BAl4Sb3As2 (R3m)

This crystal was derived from GaAl4P3As2 (R3m; itself made from AlP by substitution) by replacing P by Sb, then replacing Ga by B.

r2SCAN: meta-GGA DFT (our DFT code), gave the structure
PBEsol: plane-wave DFT (our DFT code), relaxed for itself
SevenNet-0: machine-learned potential, relaxed for itself

Computing times, on virtual CPUs of a shared Intel Xeon server
Method | k-points | One run
r2SCAN (our DFT code) | 8×8×8 | 4.1 min on 1 CPU
PBEsol (our DFT code) | 8×8×8 | 2.4 min on 1 CPU
r2SCAN+SOC (our DFT code) | 8×8×8 | 4.9 min on 2 CPUs
mTASK (VASP) | 8×8×8 | not given
HSE06 (our DFT code) | 8×8×8 | 1.7 min on 16 CPUs
SevenNet-0 | n/a | under 1 s on 1 CPU
One run is the wall time to compute the 10-atom cell from scratch, at fixed geometry with those k-points, plus any analysis of its bands, orbitals and charges, which differs between methods.

A machine-learned potential finds that this structure, once disturbed, distorts and gains at least 87 meV per atom. The density of states is a broadened average over interpolated bands, and can be 20% or more from the value at the Fermi level itself.

Formation energy (eV/atom): r2SCAN gives −0.066, PBEsol gives 0.067, SevenNet-0 gives −0.011
Volume per atom (Å³): r2SCAN gives 25.09, PBEsol gives 24.79, SevenNet-0 gives 25.24
Bulk modulus (GPa): SevenNet-0 gives 57
Density of states at E_F (states/eV per atom): r2SCAN gives 0.05, PBEsol gives 0.07
Highest phonon at Γ (cm⁻¹): r2SCAN gives 597, PBEsol gives 588, SevenNet-0 gives 508

It has no band gap in r2SCAN. It has none in HSE06 either.

At 0 K, r2SCAN finds no imaginary vibration at the zone centre, though SevenNet-0 finds it unstable, with imaginary vibration in a supercell of 40 atoms (down to 32i cm⁻¹).

data_BAl4Sb3As2
_symmetry_space_group_name_H-M 'R3m'
_symmetry_Int_Tables_number 160
_cell_length_a 4.131
_cell_length_b 4.131
_cell_length_c 50.922
_cell_angle_alpha 90
_cell_angle_beta 90
_cell_angle_gamma 120
loop_
_atom_site_label
_atom_site_fract_x
_atom_site_fract_y
_atom_site_fract_z
Al1 0 0 0.0083
Al2 0 0 0.6029
Al3 0 0 0.1973
Al4 0 0 0.7916
Sb1 0 0 0.6548
Sb2 0 0 0.2493
Sb3 0 0 0.8438
B1 0 0 0.4023
As1 0 0 0.443
As2 0 0 0.0566